Crystal record: Ge4SnO5 (I4)

This crystal was built from Cd4ZnO5 (I4) by replacing Zn by Sn, then replacing Cd by Ge.

r2SCAN: meta-GGA DFT (VASP), gave the structure
HSE06: hybrid DFT (VASP), at the r2SCAN geometry
PBEsol: plane-wave DFT (VASP), relaxed for itself

Computing times, on virtual CPUs of a shared Intel Xeon server
Method | k-points | One run
r2SCAN (VASP) | 7×7×7 | not given
r2SCAN (GPAW) | 7×7×7 | 5.5 min on 8 CPUs
PBEsol (VASP) | 7×7×7 | not given
MS2 (GPAW) | 7×7×7 | 5.3 min on 8 CPUs
HSE06 (VASP) | 4×4×4 | not given
One run is the wall time to compute the 10-atom cell from scratch, at fixed geometry with those k-points, plus any analysis of its bands, orbitals and charges, which differs between methods.

A machine-learned potential finds that this structure, once disturbed, distorts and gains at least 193 meV per atom.

The crystal is tetragonal (I4). Its primitive cell in POSCAR format:
Ge4SnO5
1.0
-4.0278 4.0278 2.3896
4.0278 -4.0278 2.3896
4.0278 4.0278 -2.3896
O Sn Ge
5 1 4
Direct
0.7955 0.7955 0
0.6498 0.9482 0.4218
0.228 0.6498 0.7016
0.5264 0.228 0.5782
0.9482 0.5264 0.2984
0.3912 0.3912 0
0.052 0.3016 0.3867
0.6653 0.052 0.7504
0.9149 0.6653 0.6133
0.3016 0.9149 0.2496

Ge has 3 O at 1.92 to 2.10 Å.

Property | Method and value
Band gap (eV) | r2SCAN gives 0.92, HSE06 gives 1.36, PBEsol gives 0.62
Formation energy (eV/atom) | r2SCAN gives −0.912, PBEsol gives −0.967
Volume per atom (Å³) | r2SCAN gives 15.51, PBEsol gives 14.23
Harmonic-mean electron mass (m_e) | r2SCAN gives 0.769, PBEsol gives 0.827
Harmonic-mean hole mass (m_e) | PBEsol gives 1.44

In r2SCAN the gap is indirect; the valence edge is mainly O p and Ge s; the conduction edge is mainly Ge p, O p and Sn p.

At 0 K, the machine-learned potential MACE-MPA-0 finds it unstable, with imaginary vibration at the zone centre (down to 174i cm⁻¹).